Crystal record: Ru4IrPdGe2 (P-4m2)

Ru4IrPdGe2 was derived from Fe4IrCoGe2 (P-4m2) by replacing Co by Pd, then replacing Fe by Ru.

How was it computed?
Structure relaxed by PBEsol in our DFT code. Also run on that structure: mBEEF (VASP). Relaxed separately: the hybrid HSE06 (our DFT code) and the machine-learned potential SevenNet-l3i5.

Computing times, on virtual CPUs of a shared AMD EPYC server
Method | k-points | One run
PBEsol (our DFT code) | 9×9×6 | 60 s on 1 CPU
mBEEF (VASP) | 9×9×6 | not given
r2SCAN (GPAW) | 9×9×6 | not given
HSE06 (our DFT code) | 7×7×5 | 1.8 min on 4 CPUs
HSE03 (our DFT code) | 7×7×5 | 1.8 min on 4 CPUs
SevenNet-l3i5 | n/a | under 1 s on 1 CPU
One run is the wall time to compute the 8-atom cell from scratch, at fixed geometry with those k-points, plus any analysis of its bands, orbitals and charges, which differs between methods.

HSE06 tends to make a metal's bands too wide and its moments too large, so a GGA is often nearer to measurement. mBEEF is a meta-GGA that was fitted to molecules, solids and adsorption together. The density of states is a broadened average over interpolated bands, and can be 20% or more from the value at the Fermi level itself.

What does the calculation predict?
Method | Formation energy (eV/atom) | Volume per atom (Å³) | Density of states at E_F (states/eV per atom)
PBEsol | −0.026 | 13.71 | 0.60
HSE06 | −0.107 | 13.69 | 0.39
SevenNet-l3i5 | 0.021 | 14.50 | n/a
mBEEF | n/a | n/a | 0.50

It has no band gap in PBEsol, and the states at the Fermi level are mainly Ru d. It has none in HSE06 or HSE03 either. r2SCAN in our DFT code has no result, as it relaxes the parent to another structure.

What is known of its stability?
At 0 K, SevenNet-l3i5 finds it unstable, with imaginary vibration at the zone centre (down to 70i cm⁻¹).

Where are the atoms?
The crystal is tetragonal, P-4m2 (No. 115), with a = 3.819 Å, c = 7.518 Å. Its sites are Ru 1a (0, 0, 0), 1c (1/2, 1/2, 1/2), 2g (0, 1/2, 0.253); Pd 1b (1/2, 1/2, 0); Ge 2g (1/2, 0, 0.250); Ir 1d (0, 0, 1/2).